Relaxed structures: NbGeSb

A uniaxial stress strained NbGeSb along [110]. Positive strain is tensile. Indices refer to the conventional cell of the ordered crystal (P4/nmm). The atoms and the rest of the lattice relaxed, so that the only stress is the imposed one.

NbGeSb (P4/nmm), -1.5% uniaxial strain along [110], relaxed in PBEsol (Quantum ESPRESSO):
{"group": "Cmme", "cell": {"a": 5.152, "b": 5.235, "c": 8.227}, "sites": [["Ge", "4a", 0.25, 0, 0], ["Nb", "4g", 0, 0.25, 0.755], ["Sb", "4g", 0, 0.25, 0.3865]]}

NbGeSb (P4/nmm), +1.5% uniaxial strain along [110], relaxed in PBEsol (Quantum ESPRESSO):
{"group": "Cmme", "cell": {"a": 5.225, "b": 5.309, "c": 8.161}, "sites": [["Ge", "4a", 0.25, 0, 0], ["Nb", "4g", 0, 0.25, 0.2456], ["Sb", "4g", 0, 0.25, 0.6139]]}

NbGeSb (P4/nmm), +3% uniaxial strain along [110], relaxed in PBEsol (Quantum ESPRESSO):
{"group": "Cmme", "cell": {"a": 5.22, "b": 5.387, "c": 8.133}, "sites": [["Ge", "4a", 0.25, 0, 0], ["Nb", "4g", 0, 0.25, 0.2458], ["Sb", "4g", 0, 0.25, 0.614]]}

NbGeSb (P4/nmm), +3% uniaxial strain along [110], other dimensions held, relaxed in PBEsol (Quantum ESPRESSO):
{"group": "Cmme", "cell": {"a": 5.23, "b": 5.387, "c": 8.192}, "sites": [["Ge", "4a", 0.25, 0, 0], ["Nb", "4g", 0, 0.25, 0.2455], ["Sb", "4g", 0, 0.25, 0.6141]]}
